Relaxed structures: Ti3GaN2

One point defect at a time was put into Ti3GaN2: Ga vacancy; B interstitial. The perfect cell has 48 atoms. Its lattice was held, and the atoms relaxed.

Ti3GaN2 (P63/mmc), relaxed in r2SCAN+rVV10:
{"group": "P6_3/mmc", "cell": {"a": 2.991, "c": 18.079}, "sites": [["Ga", "2b", 0, 0, 0.25], ["N", "4f", "1/3", "2/3", 0.5686], ["Ti", "2a", 0, 0, 0], ["Ti", "4f", "1/3", "2/3", 0.131]]}

A neutral Ga vacancy in Ti3GaN2 (P63/mmc), 48-atom cell, relaxed in r2SCAN:
{"group": "P-6m2", "cell": {"a": 5.998, "c": 18.11}, "sites": [["Ga", "1b", 0, 0, 0.5], ["Ga", "3j", 0.005, 0.5025, 0], ["Ga", "3k", 0.0001, 0.5, 0.5], ["N", "2h", "1/3", "2/3", 0.1775], ["N", "2i", "2/3", "1/3", 0.3178], ["N", "6n", 0.1665, 0.333, 0.3178], ["N", "6n", 0.3349, 0.1675, 0.1798], ["Ti", "2g", 0, 0, 0.2483], ["Ti", "2h", "1/3", "2/3", 0.3792], ["Ti", "2i", "2/3", "1/3", 0.1181], ["Ti", "6n", 0.1646, 0.3291, 0.1182], ["Ti", "6n", 0.3334, 0.1667, 0.3799], ["Ti", "6n", 0.501, 0.0019, 0.2489]]}

A neutral Ga vacancy in Ti3GaN2 (P63/mmc), 48-atom cell, relaxed in PBEsol:
{"group": "P-6m2", "cell": {"a": 5.966, "c": 17.976}, "sites": [["Ga", "1f", "2/3", "1/3", 0.5], ["Ga", "3j", 0.1655, 0.331, 0], ["Ga", "3k", 0.1668, 0.3336, 0.5], ["N", "2g", 0, 0, 0.1772], ["N", "2h", "1/3", "2/3", 0.3178], ["N", "6n", 0.0008, 0.5004, 0.1793], ["N", "6n", 0.3337, 0.1668, 0.3179], ["Ti", "2g", 0, 0, 0.3784], ["Ti", "2h", "1/3", "2/3", 0.1192], ["Ti", "2i", "2/3", "1/3", 0.2482], ["Ti", "6n", 0.1674, 0.3348, 0.2487], ["Ti", "6n", 0.3354, 0.1677, 0.1188], ["Ti", "6n", 0.5, 0.0001, 0.379]]}

A neutral Ga vacancy in Ti3GaN2 (P63/mmc), 48-atom cell, relaxed in r2SCAN+rVV10:
{"group": "P-6m2", "cell": {"a": 5.982, "c": 18.079}, "sites": [["Ga", "1b", 0, 0, 0.5], ["Ga", "3j", 0.0048, 0.5024, 0], ["Ga", "3k", 0.0001, 0.5, 0.5], ["N", "2h", "1/3", "2/3", 0.1775], ["N", "2i", "2/3", "1/3", 0.3177], ["N", "6n", 0.1665, 0.333, 0.3177], ["N", "6n", 0.3349, 0.1674, 0.1798], ["Ti", "2g", 0, 0, 0.2482], ["Ti", "2h", "1/3", "2/3", 0.3794], ["Ti", "2i", "2/3", "1/3", 0.1179], ["Ti", "6n", 0.1645, 0.3289, 0.1178], ["Ti", "6n", 0.3334, 0.1667, 0.3801], ["Ti", "6n", 0.5009, 0.0017, 0.2488]]}

A neutral B interstitial in Ti3GaN2 (P63/mmc), 48-atom cell, relaxed in r2SCAN:
{"group": "P-6", "cell": {"a": 5.998, "c": 18.11}, "sites": [["B", "1a", 0, 0, 0], ["Ga", "1e", "2/3", "1/3", 0], ["Ga", "1f", "2/3", "1/3", 0.5], ["Ga", "3j", 0.1366, 0.3922, 0], ["Ga", "3k", 0.1661, 0.833, 0.5], ["N", "2g", 0, 0, 0.1816], ["N", "2h", "1/3", "2/3", 0.3178], ["N", "6l", 0.3337, 0.167, 0.3176], ["N", "6l", 0.5002, 0.004, 0.1811], ["Ti", "2g", 0, 0, 0.3804], ["Ti", "2h", "1/3", "2/3", 0.1238], ["Ti", "2i", "2/3", "1/3", 0.248], ["Ti", "6l", 0.1654, 0.3318, 0.2503], ["Ti", "6l", 0.3257, 0.1693, 0.1136], ["Ti", "6l", 0.5001, 0.4999, 0.3804]]}

A neutral B interstitial in Ti3GaN2 (P63/mmc), 48-atom cell, relaxed in PBEsol:
{"group": "P-6", "cell": {"a": 5.966, "c": 17.976}, "sites": [["B", "1a", 0, 0, 0], ["Ga", "1e", "2/3", "1/3", 0], ["Ga", "1f", "2/3", "1/3", 0.5], ["Ga", "3j", 0.1394, 0.3916, 0], ["Ga", "3k", 0.1661, 0.833, 0.5], ["N", "2g", 0, 0, 0.1812], ["N", "2h", "1/3", "2/3", 0.318], ["N", "6l", 0.3336, 0.167, 0.3177], ["N", "6l", 0.5003, 0.0045, 0.1806], ["Ti", "2g", 0, 0, 0.3796], ["Ti", "2h", "1/3", "2/3", 0.1241], ["Ti", "2i", "2/3", "1/3", 0.2481], ["Ti", "6l", 0.1656, 0.3318, 0.2499], ["Ti", "6l", 0.3261, 0.169, 0.1142], ["Ti", "6l", 0.5001, 0.4999, 0.3796]]}

A neutral B interstitial in Ti3GaN2 (P63/mmc), 48-atom cell, relaxed in r2SCAN+rVV10:
{"group": "P-6", "cell": {"a": 5.982, "c": 18.079}, "sites": [["B", "1a", 0, 0, 0], ["Ga", "1e", "2/3", "1/3", 0], ["Ga", "1f", "2/3", "1/3", 0.5], ["Ga", "3j", 0.1359, 0.3925, 0], ["Ga", "3k", 0.1661, 0.833, 0.5], ["N", "2g", 0, 0, 0.1816], ["N", "2h", "1/3", "2/3", 0.3177], ["N", "6l", 0.3337, 0.167, 0.3176], ["N", "6l", 0.5002, 0.0041, 0.1812], ["Ti", "2g", 0, 0, 0.3806], ["Ti", "2h", "1/3", "2/3", 0.1236], ["Ti", "2i", "2/3", "1/3", 0.2481], ["Ti", "6l", 0.1655, 0.3318, 0.2503], ["Ti", "6l", 0.3257, 0.1696, 0.1134], ["Ti", "6l", 0.5001, 0.4999, 0.3806]]}
